Relaxed structures: TmIr2

In TmIr2, one Tm atom in 8 was replaced by Ca, Sc or Zr. All runs used one cell of 24 atoms, in which the atoms and the lattice relaxed.

Ca substituting for Tm in TmIr2 (Fd-3m), 1 in 8, spin-polarized, relaxed in PBEsol (our DFT code):
{"group": "P-43m", "cell": {"a": 7.462}, "sites": [["Ca", "1b", 0.5, 0.5, 0.5], ["Ir", "4e", 0.1248, 0.1248, 0.1248], ["Ir", "12i", 0.1225, 0.3736, 0.3736], ["Tm", "3d", 0, 0, 0.5], ["Tm", "4e", 0.2513, 0.2513, 0.7487]]}

Zr substituting for Tm in TmIr2 (Fd-3m), 1 in 8, spin-polarized, relaxed in PBEsol (our DFT code):
{"group": "P-43m", "cell": {"a": 7.444}, "sites": [["Ir", "4e", 0.1255, 0.1255, 0.1255], ["Ir", "12i", 0.1295, 0.3774, 0.3774], ["Tm", "3d", 0, 0, 0.5], ["Tm", "4e", 0.2488, 0.2488, 0.7512], ["Zr", "1b", 0.5, 0.5, 0.5]]}

Zr substituting for Tm in TmIr2 (Fd-3m), 1 in 8, spin-polarized, relaxed in r2SCAN (VASP):
{"group": "P-43m", "cell": {"a": 7.497}, "sites": [["Ir", "4e", 0.1254, 0.1254, 0.1254], ["Ir", "12i", 0.1295, 0.3774, 0.3774], ["Tm", "3d", 0, 0, 0.5], ["Tm", "4e", 0.2487, 0.2487, 0.7513], ["Zr", "1b", 0.5, 0.5, 0.5]]}
